Relaxed structures: ThSn3

Biaxial strain was applied to ThSn3 in the (001) plane. Positive strain is tensile. The atoms and the rest of the lattice relaxed, so that the only stress is the imposed one.

ThSn3 (Pm-3m), relaxed in optB86b-vdW (VASP):
{"group": "Pm-3m", "cell": {"a": 4.728}, "sites": [["Sn", "3c", 0, 0.5, 0.5], ["Th", "1a", 0, 0, 0]]}

ThSn3 (Pm-3m), relaxed in rSCAN (VASP):
{"group": "Pm-3m", "cell": {"a": 4.741}, "sites": [["Sn", "3c", 0, 0.5, 0.5], ["Th", "1a", 0, 0, 0]]}

ThSn3 (Pm-3m), -1% biaxial strain in the (001) plane, relaxed in r2SCAN (our DFT code):
{"group": "P4/mmm", "cell": {"a": 4.695, "c": 4.815}, "sites": [["Sn", "1c", 0.5, 0.5, 0], ["Sn", "2e", 0, 0.5, 0.5], ["Th", "1a", 0, 0, 0]]}

ThSn3 (Pm-3m), -1% biaxial strain in the (001) plane, relaxed in PBEsol (our DFT code):
{"group": "P4/mmm", "cell": {"a": 4.64, "c": 4.758}, "sites": [["Sn", "1c", 0.5, 0.5, 0], ["Sn", "2e", 0, 0.5, 0.5], ["Th", "1a", 0, 0, 0]]}

ThSn3 (Pm-3m), -1% biaxial strain in the (001) plane, relaxed in rSCAN (VASP):
{"group": "P4/mmm", "cell": {"a": 4.694, "c": 4.817}, "sites": [["Sn", "1c", 0.5, 0.5, 0], ["Sn", "2e", 0, 0.5, 0.5], ["Th", "1a", 0, 0, 0]]}

ThSn3 (Pm-3m), -2% biaxial strain in the (001) plane, relaxed in r2SCAN (our DFT code):
{"group": "P4/mmm", "cell": {"a": 4.648, "c": 4.898}, "sites": [["Sn", "1c", 0.5, 0.5, 0], ["Sn", "2e", 0, 0.5, 0.5], ["Th", "1a", 0, 0, 0]]}

ThSn3 (Pm-3m), -2% biaxial strain in the (001) plane, relaxed in PBEsol (our DFT code):
{"group": "P4/mmm", "cell": {"a": 4.593, "c": 4.826}, "sites": [["Sn", "1c", 0.5, 0.5, 0], ["Sn", "2e", 0, 0.5, 0.5], ["Th", "1a", 0, 0, 0]]}

ThSn3 (Pm-3m), -2% biaxial strain in the (001) plane, relaxed in rSCAN (VASP):
{"group": "P4/mmm", "cell": {"a": 4.647, "c": 4.898}, "sites": [["Sn", "1c", 0.5, 0.5, 0], ["Sn", "2e", 0, 0.5, 0.5], ["Th", "1a", 0, 0, 0]]}

ThSn3 (Pm-3m), -3% biaxial strain in the (001) plane, relaxed in r2SCAN (our DFT code):
{"group": "P4/mmm", "cell": {"a": 4.601, "c": 4.961}, "sites": [["Sn", "1c", 0.5, 0.5, 0], ["Sn", "2e", 0, 0.5, 0.5], ["Th", "1a", 0, 0, 0]]}

ThSn3 (Pm-3m), -3% biaxial strain in the (001) plane, relaxed in PBEsol (our DFT code):
{"group": "P4/mmm", "cell": {"a": 4.547, "c": 4.88}, "sites": [["Sn", "1c", 0.5, 0.5, 0], ["Sn", "2e", 0, 0.5, 0.5], ["Th", "1a", 0, 0, 0]]}

ThSn3 (Pm-3m), -3% biaxial strain in the (001) plane, relaxed in optB86b-vdW (VASP):
{"group": "P4/mmm", "cell": {"a": 4.586, "c": 4.933}, "sites": [["Sn", "1c", 0.5, 0.5, 0], ["Sn", "2e", 0, 0.5, 0.5], ["Th", "1a", 0, 0, 0]]}

ThSn3 (Pm-3m), -3% biaxial strain in the (001) plane, relaxed in rSCAN (VASP):
{"group": "P4/mmm", "cell": {"a": 4.599, "c": 4.956}, "sites": [["Sn", "1c", 0.5, 0.5, 0], ["Sn", "2e", 0, 0.5, 0.5], ["Th", "1a", 0, 0, 0]]}

ThSn3 (Pm-3m), -3% biaxial strain in the (001) plane, other dimensions held, relaxed in r2SCAN (our DFT code):
{"group": "P4/mmm", "cell": {"a": 4.601, "c": 4.743}, "sites": [["Sn", "1c", 0.5, 0.5, 0], ["Sn", "2e", 0, 0.5, 0.5], ["Th", "1a", 0, 0, 0]]}

ThSn3 (Pm-3m), -3% biaxial strain in the (001) plane, other dimensions held, relaxed in PBEsol (our DFT code):
{"group": "P4/mmm", "cell": {"a": 4.547, "c": 4.687}, "sites": [["Sn", "1c", 0.5, 0.5, 0], ["Sn", "2e", 0, 0.5, 0.5], ["Th", "1a", 0, 0, 0]]}

ThSn3 (Pm-3m), -3% biaxial strain in the (001) plane, other dimensions held, relaxed in rSCAN (VASP):
{"group": "P4/mmm", "cell": {"a": 4.599, "c": 4.741}, "sites": [["Sn", "1c", 0.5, 0.5, 0], ["Sn", "2e", 0, 0.5, 0.5], ["Th", "1a", 0, 0, 0]]}
